Relaxed structures: InAs

In InAs, one In atom in 18 was replaced by Na, Hf or Ta. All runs used one cell of 36 atoms, in which the atoms and the lattice relaxed.

InAs (P63mc), relaxed in HSE12:
{"group": "P6_3mc", "cell": {"a": 4.301, "c": 7.06}, "sites": [["As", "2b", "1/3", "2/3", 0.125], ["In", "2b", "1/3", "2/3", 0.4996]]}

Na substituting for In in InAs (P63mc), 1 in 18, spin-polarized, relaxed in r2SCAN:
{"group": "R3m", "cell": {"a": 12.934, "c": 21.364}, "sites": [["As", "3a", 0, 0, 0.0134], ["As", "3a", 0, 0, 0.3479], ["As", "3a", 0, 0, 0.6815], ["As", "9b", 0.2164, 0.4329, 0.51], ["As", "9b", 0.2219, 0.4438, 0.8491], ["As", "9b", 0.2222, 0.1111, 0.5139], ["As", "18c", 0.0031, 0.3358, 0.6804], ["In", "3a", 0, 0, 0.2233], ["In", "3a", 0, 0, 0.5568], ["In", "9b", 0.216, 0.108, 0.0581], ["In", "9b", 0.22, 0.4401, 0.388], ["In", "9b", 0.2219, 0.4439, 0.0558], ["In", "18c", 0.0016, 0.334, 0.5562], ["Na", "3a", 0, 0, 0.8853]]}

Na substituting for In in InAs (P63mc), 1 in 18, spin-polarized, relaxed in PBEsol:
{"group": "R3m", "cell": {"a": 12.881, "c": 21.308}, "sites": [["As", "3a", 0, 0, 0.012], ["As", "3a", 0, 0, 0.3481], ["As", "3a", 0, 0, 0.6819], ["As", "9b", 0.2159, 0.4318, 0.5097], ["As", "9b", 0.222, 0.111, 0.514], ["As", "9b", 0.222, 0.444, 0.849], ["As", "18c", 0.0035, 0.3364, 0.6804], ["In", "3a", 0, 0, 0.2237], ["In", "3a", 0, 0, 0.5574], ["In", "9b", 0.2153, 0.1076, 0.0583], ["In", "9b", 0.2197, 0.4394, 0.3877], ["In", "9b", 0.222, 0.444, 0.056], ["In", "18c", 0.0013, 0.3339, 0.5565], ["Na", "3a", 0, 0, 0.8837]]}

Hf substituting for In in InAs (P63mc), 1 in 18, relaxed in r2SCAN:
{"group": "R3m", "cell": {"a": 12.988, "c": 21.19}, "sites": [["As", "3a", 0, 0, 0.0095], ["As", "3a", 0, 0, 0.3475], ["As", "3a", 0, 0, 0.6818], ["As", "9b", 0.2196, 0.1098, 0.8486], ["As", "9b", 0.2216, 0.1108, 0.5141], ["As", "9b", 0.2216, 0.1108, 0.1799], ["As", "18c", 0.0003, 0.3336, 0.0145], ["Hf", "3a", 0, 0, 0.8865], ["In", "3a", 0, 0, 0.2222], ["In", "3a", 0, 0, 0.5565], ["In", "9b", 0.2219, 0.111, 0.3888], ["In", "9b", 0.2221, 0.4443, 0.389], ["In", "9b", 0.2222, 0.4444, 0.7214], ["In", "18c", 0.0008, 0.3321, 0.2226]]}

Hf substituting for In in InAs (P63mc), 1 in 18, relaxed in PBEsol:
{"group": "R3m", "cell": {"a": 12.941, "c": 21.081}, "sites": [["As", "3a", 0, 0, 0.0089], ["As", "3a", 0, 0, 0.3475], ["As", "3a", 0, 0, 0.6822], ["As", "9b", 0.2199, 0.11, 0.849], ["As", "9b", 0.2214, 0.1107, 0.5141], ["As", "9b", 0.2216, 0.1108, 0.1798], ["As", "18c", 0, 0.3331, 0.3479], ["Hf", "3a", 0, 0, 0.8859], ["In", "3a", 0, 0, 0.2222], ["In", "3a", 0, 0, 0.5568], ["In", "9b", 0.2219, 0.111, 0.3887], ["In", "9b", 0.222, 0.111, 0.0544], ["In", "9b", 0.2221, 0.4442, 0.3893], ["In", "18c", 0.001, 0.3319, 0.2226]]}

Hf substituting for In in InAs (P63mc), 1 in 18, relaxed in HSE06:
{"group": "R3m", "cell": {"a": 12.973, "c": 21.27}, "sites": [["As", "3a", 0, 0, 0.0094], ["As", "3a", 0, 0, 0.3473], ["As", "3a", 0, 0, 0.6815], ["As", "9b", 0.2201, 0.1101, 0.8484], ["As", "9b", 0.2215, 0.1108, 0.1798], ["As", "9b", 0.2216, 0.1108, 0.514], ["As", "18c", 0.0003, 0.3336, 0.0143], ["Hf", "3a", 0, 0, 0.8868], ["In", "3a", 0, 0, 0.2224], ["In", "3a", 0, 0, 0.5565], ["In", "9b", 0.2218, 0.1109, 0.3891], ["In", "9b", 0.2221, 0.4442, 0.3891], ["In", "9b", 0.2221, 0.4442, 0.7216], ["In", "18c", 0.0008, 0.3318, 0.2228]]}

Ta substituting for In in InAs (P63mc), 1 in 18, spin-polarized, relaxed in r2SCAN:
{"group": "R3m", "cell": {"a": 12.93, "c": 21.24}, "sites": [["As", "3a", 0, 0, 0.0074], ["As", "3a", 0, 0, 0.3475], ["As", "3a", 0, 0, 0.6807], ["As", "9b", 0.2146, 0.1073, 0.8491], ["As", "9b", 0.2213, 0.1106, 0.1797], ["As", "9b", 0.2219, 0.111, 0.5139], ["As", "18c", 0.0001, 0.3336, 0.0142], ["In", "3a", 0, 0, 0.223], ["In", "3a", 0, 0, 0.5562], ["In", "9b", 0.2213, 0.1107, 0.0548], ["In", "9b", 0.2217, 0.1109, 0.7231], ["In", "9b", 0.2222, 0.1111, 0.3891], ["In", "18c", 0.0009, 0.334, 0.8893], ["Ta", "3a", 0, 0, 0.8874]]}

Ta substituting for In in InAs (P63mc), 1 in 18, spin-polarized, relaxed in PBEsol (doubtful):
{"group": "R3m", "cell": {"a": 12.898, "c": 21.123}, "sites": [["As", "3a", 0, 0, 0.0046], ["As", "3a", 0, 0, 0.3477], ["As", "3a", 0, 0, 0.6814], ["As", "9b", 0.2119, 0.106, 0.8502], ["As", "9b", 0.2207, 0.1103, 0.179], ["As", "9b", 0.2215, 0.1107, 0.5141], ["As", "18c", 0.0001, 0.3339, 0.0145], ["In", "3a", 0, 0, 0.223], ["In", "3a", 0, 0, 0.5567], ["In", "9b", 0.221, 0.1105, 0.0539], ["In", "9b", 0.2216, 0.1108, 0.7236], ["In", "9b", 0.2221, 0.1111, 0.3892], ["In", "18c", 0.0018, 0.3349, 0.8893], ["Ta", "3a", 0, 0, 0.8861]]}
